Sb3AlNAs3 (Cm)

Sb3AlNAs3 was derived from In3AlPAs3 (Cm; itself made from InAs by substitution) by replacing P by N, then replacing In by Sb.

Our DFT code relaxed the cell in PBEsol, with our DFT code's soft PAW datasets, plane waves to 420 eV, Gaussian smearing of 0.1 eV. A copy was also relaxed with MS-PBEl (VASP), r2SCAN (our DFT code) and the hybrid HSE06 (our DFT code).

Computing times, on virtual CPUs of a shared AMD EPYC server
Method | k-points | One run
PBEsol (our DFT code) | 9×9×5 | 3.3 min on 1 CPU
MS-PBEl (VASP) | 9×9×5 | not given
r2SCAN (our DFT code) | 9×9×5 | 2.5 min on 1 CPU
HSEsol (our DFT code) | 9×9×5 | 1.9 min on 12 CPUs
HSE06 (our DFT code) | 9×9×5 | 3.2 min on 12 CPUs
One run is the wall time to compute the 8-atom cell from scratch, at fixed geometry with those k-points, plus any analysis of its bands, orbitals and charges, which differs between methods.

An atom moved by 1.0 Å as the cell relaxed, so its bonds may not be those that it was built with. The cell's proportions changed by 31% as it relaxed. Spin-orbit coupling is left out of the properties listed below, though the crystal holds Sb. MS-PBEl is a meta-GGA “made simple”, meant for molecules on metals.

The crystal is monoclinic, Cm (No. 8), with a = 15.405 Å, b = 3.860 Å, c = 6.463 Å, β = 90.6°. Its sites are Al 2a (0.9289, 0, 0.238); N 2a (0.9348, 0, 0.951); As 2a (0.4910, 0, 0.413), 2a (0.7650, 0, 0.278), 2a (0.2878, 0, 0.787); Sb 2a (0.4841, 0, 0.849), 2a (0.1729, 0, 0.100), 2a (0.6855, 0, 0.634). Al has 3 As at 2.43 to 2.54 and 1 N at 1.86 Å.

At 0 K, PBEsol finds it unstable against strain, though PBEsol in the program VASP finds no imaginary vibration at the zone centre. In PBEsol it is unstable against its elements.

Property | PBEsol | MS-PBEl | r2SCAN | HSE06
Band gap (eV) | 0.00 | n/a | 0.41 | n/a
Formation energy (eV/atom) | 0.143 | 0.155 | 0.094 | 0.135
Volume per atom (Å³) | 24.02 | 25.03 | 26.05 | 25.79
Harmonic-mean hole mass (m_e) | n/a | n/a | 0.55 | n/a
Highest TO phonon at Γ (cm⁻¹) | 663 | n/a | 687 | 695

It has no band gap in PBEsol. The machine-learned potential MACE-MPA-0 has no result, as it relaxes the crystal to another structure.